Crystal record: Sn6C5Ge (P31m)

This crystal was modelled from Si6C5Ge (P31m; itself made from SiC by substitution) by replacing Si by Sn.

How was it computed?
VASP relaxed the cell in r2SCAN, with PBE PAW potentials (C, Ge_d, Sn_d), a 520 eV cutoff, Gaussian smearing of 0.1 eV. That geometry also served for the hybrid HSE06 (VASP). A copy was also relaxed with PBE (VASP).

Computing times, on virtual CPUs of a shared server
Method | k-points | One run
r2SCAN (VASP) | 6×6×5 | not given
r2SCAN (GPAW) | 6×6×5 | 12 min on 8 CPUs
PBE (VASP) | 6×6×5 | not given
HSE06 (VASP) | 3×3×3 | not given
One run is the wall time to compute the 12-atom cell from scratch, at fixed geometry with those k-points, plus any analysis of its bands, orbitals and charges, which differs between methods.

The formation energy's elemental references include diamond-cubic C.

Where are the atoms?
The crystal is trigonal (P31m). Its primitive cell in extended XYZ format, in Å:
12
Lattice="6.3846 0 0 -3.1923 5.5292 0 0 0 6.046" pbc="T T T"
C 4.171 0 0.752
C 3.192 1.843 3.775
C -2.085 3.612 0.752
C 1.107 1.917 0.752
C 0 3.686 3.775
Sn 3.996 0 2.96
Sn 3.192 1.843 5.993
Sn -1.998 3.461 2.96
Sn 0 0 0.298
Sn 1.194 2.069 2.96
Sn 0 3.686 5.993
Ge 0 0 3.795

What does the calculation predict?
Property | r2SCAN | HSE06 | PBE
Band gap (eV) | 0.37 | 0.87 | 0.00
Formation energy (eV/atom) | 0.697 | n/a | 0.738
Volume per atom (Å³) | 17.79 | n/a | 18.21
Harmonic-mean electron mass (m_e) | 0.059 | n/a | n/a
Harmonic-mean hole mass (m_e) | 0.15 | n/a | n/a

In r2SCAN the gap is direct; the conduction edge is mainly C s and Sn s.

What is known of its stability?
At 0 K, the machine-learned potential MACE-MPA-0 finds no imaginary vibration at the zone centre. In r2SCAN it is unstable against its elements.